Crystal record: HgHI (P1)

The starting structure is a calculated one from the Open Quantum Materials Database.

We optimised the atoms and lattice with plane-wave rVV10 in our DFT code. For comparison we relaxed it with the hybrid HSE06+D3(BJ) (our DFT code) and the machine-learned potential PET-OMAD-S+D3(BJ).

Computing times, on virtual CPUs of a shared AMD EPYC server
Method | k-points | One run
rVV10 (our DFT code) | 7×7×3 | 83 s on 1 CPU
r2SCAN50 (VASP) | 4×4×2 | not given
HSE06+D3(BJ) (our DFT code) | 4×4×2 | 76 s on 1 CPU
PET-OMAD-S+D3(BJ) | n/a | under 1 s on 1 CPU
One run is the wall time to compute the 6-atom cell from scratch, at fixed geometry with those k-points, plus any analysis of its bands, orbitals and charges, which differs between methods. Semilocal runs correct the energies, forces and stresses of HSE06+D3(BJ) (our DFT code) for a coarse k-mesh, and a single run's time leaves them out.

Spin-orbit coupling is left out of the properties listed below, though the crystal holds Hg and I. The formation energy's elemental references include the I2 molecule. HSE06+D3(BJ) (our DFT code): In tests on layered crystals, this functional made a layer's own lattice about 1% too small, and put the layers about 3% too close. The HSE06+D3(BJ) k-mesh is coarse, which can put its gap about 0.05 eV off. The geometry comes from the rVV10 functional, which tends to make lattice constants too large, by up to about 3%.

The crystal is triclinic (P1). Its primitive cell in extended XYZ format, in Å:
6
Lattice="4.3852 0.0039 -0.0192 2.194 3.7929 -0.0157 0.0476 0.0176 10.8379" pbc="T T T"
H 6.287 3.701 6.8
H 0.352 0.161 6.548
I 2.231 1.284 9.067
I 2.177 1.264 4.294
Hg 0.072 0.036 10.768
Hg 6.539 3.79 2.581

Band gap (eV): rVV10 gives 1.52, HSE06+D3(BJ) gives 2.70
Formation energy (eV/atom): rVV10 gives −0.279, HSE06+D3(BJ) gives −0.329, PET-OMAD-S+D3(BJ) gives −0.276
Volume per atom (Å³): rVV10 gives 30.03, HSE06+D3(BJ) gives 28.33, PET-OMAD-S+D3(BJ) gives 25.89
Bulk modulus (GPa): PET-OMAD-S+D3(BJ) gives 13

In rVV10 the gap is indirect; the valence edge is mainly I p; the conduction edge is mainly Hg s and I p. r2SCAN50 typically makes a semiconductor's gap 2.2 eV too wide. The hybrid r2SCAN50 in the program VASP disagrees on the band gap, giving 4.57 eV. r2SCAN+D3(BJ) in our DFT code has no result, as its relaxation didn't settle in 14 steps.

At 0 K, rVV10 finds a vibration that is very soft or unstable.